Relaxed structures: Na2W3O9

In Na2W3O9, every Na atom was replaced by Li, K or Ag. Each began in the structure of Na2W3O9, and the atoms and the lattice relaxed within its symmetry.

Na2W3O9 (P-3m1), unstable to distortion according to a learned potential, relaxed in PBEsol (VASP):
{"group": "P-3m1", "cell": {"a": 5.453, "c": 6.677}, "sites": [["Na", "2d", "1/3", "2/3", 0.6727], ["O", "3e", 0, 0.5, 0], ["O", "6i", 0.1681, 0.3362, 0.3362], ["W", "1b", 0, 0, 0.5], ["W", "2d", "1/3", "2/3", 0.164]]}
